Hexagonal VMnCo6 from first principles

The starting structure is that of WRh3 (P6_3/mmc), with Rh replaced by Co and W replaced by equal parts of V and Mn in one ordered arrangement.

Method
Structure relaxed by PBEsol in the program Quantum ESPRESSO. Relaxed separately: the machine-learned potential MACE-MPA-0.

Computing times, on virtual CPUs of a shared server
Method | k-points | One run
PBEsol (Quantum ESPRESSO) | 8×8×9 | 82 s on 8 CPUs
r2SCAN (VASP) | 8×8×9 | not given
MACE-MPA-0 | n/a | under 1 s on 1 CPU
One run is the wall time to compute the 8-atom cell from scratch, at fixed geometry with those k-points, plus any analysis of its bands, orbitals and charges, which differs between methods.

The density of states is a broadened average over interpolated bands, and can be 20% or more from the value at the Fermi level itself. The properties listed below are for a state with no moment on Co or Mn. The formation energy's elemental references include antiferromagnetic fcc Mn.

Structure
The crystal is hexagonal (P-6m2). Its primitive cell in extended XYZ format, in Å:
8
Lattice="4.8904 0 0 -2.4452 4.2352 0 0 0 3.9118" pbc="T T T"
V 0 0 0
Mn 0 2.823 1.956
Co 0 4.223 0
Co 3.638 0.723 1.956
Co 1.253 0.723 1.956
Co -1.212 2.124 0
Co 1.212 2.124 0
Co 2.445 2.789 1.956

Stability
At 0 K, MACE-MPA-0 finds no imaginary vibration in a supercell of 64 atoms.

Properties
Property | PBEsol | MACE-MPA-0
Formation energy (eV/atom) | −0.067 | −0.050
Volume per atom (Å³) | 10.13 | 11.06
Bulk modulus (GPa) | n/a | 166
Density of states at E_F (states/eV per atom) | 1.22 | n/a

It has no band gap in PBEsol, and the states at the Fermi level are mainly Co d.